Relaxed structures: Ti2Sn2S7Se

In Ti2Sn2S7Se, one Sn atom in 6 (site 2 of 2) was replaced by Al, Ta or Bi. All runs used one cell of 36 atoms, in which the atoms and the lattice relaxed.

Al substituting for Sn (site 2 of 2) in Ti2Sn2S7Se (P3m1), 1 in 6, spin-polarized, relaxed in PBE+D3(BJ) (VASP):
{"group": "P31m", "cell": {"a": 6.089, "c": 22.864}, "sites": [["Al", "1a", 0, 0, 0.1934], ["S", "1a", 0, 0, 0.3751], ["S", "1a", 0, 0, 0.8695], ["S", "2b", "1/3", "2/3", 0.3747], ["S", "2b", "1/3", "2/3", 0.8694], ["S", "3c", 0, 0.3171, 0.2573], ["S", "3c", 0, 0.3333, 0.7439], ["S", "3c", 0, 0.3335, 0.0034], ["S", "3c", 0, 0.6667, 0.6246], ["S", "3c", 0, 0.6841, 0.1293], ["Se", "3c", 0, 0.3333, 0.5016], ["Sn", "2b", "1/3", "2/3", 0.1929], ["Sn", "3c", 0, 0.6667, 0.9367], ["Ti", "1a", 0, 0, 0.6846], ["Ti", "2b", "1/3", "2/3", 0.6846], ["Ti", "3c", 0, 0.6663, 0.4313]]}

Ta substituting for Sn (site 2 of 2) in Ti2Sn2S7Se (P3m1), 1 in 6, spin-polarized, relaxed in PBE+D3(BJ) (VASP):
{"group": "P31m", "cell": {"a": 6.129, "c": 23.096}, "sites": [["S", "1a", 0, 0, 0.3778], ["S", "1a", 0, 0, 0.8701], ["S", "2b", "1/3", "2/3", 0.3771], ["S", "2b", "1/3", "2/3", 0.8702], ["S", "3c", 0, 0.304, 0.2549], ["S", "3c", 0, 0.3331, 0.002], ["S", "3c", 0, 0.3333, 0.7443], ["S", "3c", 0, 0.6667, 0.6268], ["S", "3c", 0, 0.6715, 0.1261], ["Se", "3c", 0, 0.3334, 0.5026], ["Sn", "2b", "1/3", "2/3", 0.1963], ["Sn", "3c", 0, 0.6668, 0.936], ["Ta", "1a", 0, 0, 0.1801], ["Ti", "1a", 0, 0, 0.6855], ["Ti", "2b", "1/3", "2/3", 0.6856], ["Ti", "3c", 0, 0.6662, 0.4334]]}

Bi substituting for Sn (site 2 of 2) in Ti2Sn2S7Se (P3m1), 1 in 6, relaxed in PBE+D3(BJ) (VASP):
{"group": "P31m", "cell": {"a": 6.169, "c": 23.151}, "sites": [["Bi", "1a", 0, 0, 0.1926], ["S", "1a", 0, 0, 0.3794], ["S", "1a", 0, 0, 0.868], ["S", "2b", "1/3", "2/3", 0.3798], ["S", "2b", "1/3", "2/3", 0.8681], ["S", "3c", 0, 0.3334, 0.6267], ["S", "3c", 0, 0.3522, 0.1246], ["S", "3c", 0, 0.6452, 0.2604], ["S", "3c", 0, 0.6667, 0.7429], ["S", "3c", 0, 0.667, 0.999], ["Se", "3c", 0, 0.6666, 0.5033], ["Sn", "2b", "1/3", "2/3", 0.1921], ["Sn", "3c", 0, 0.3332, 0.9335], ["Ti", "1a", 0, 0, 0.6848], ["Ti", "2b", "1/3", "2/3", 0.685], ["Ti", "3c", 0, 0.3329, 0.4347]]}
